Relaxed structures: K3SbSe4

In K3SbSe4, every Se atom was replaced by S or Te. Each began in the structure of K3SbSe4, and the atoms and the lattice relaxed within its symmetry.

K3SbSe4 (R3c), relaxed in PBE (VASP):
{"group": "R3c", "cell": {"a": 11.782, "c": 13.651}, "sites": [["K", "18b", 0.1352, 0.3411, 0.3401], ["Sb", "6a", 0, 0, 0.4978], ["Se", "6a", 0, 0, 0.1819], ["Se", "18b", 0.197, 0.4334, 0.6038]]}

K3SbTe4 (R3m), held on the lattice of K3SbSe4, relaxed in PBE (VASP):
{"group": "R3m", "cell": {"a": 11.78, "c": 6.825}, "sites": [["K", "9b", 0.0053, 0.5027, 0.0113], ["Sb", "3a", 0, 0, 0.9944], ["Te", "3a", 0, 0, 0.3968], ["Te", "9b", 0.0753, 0.5376, 0.5326]]}
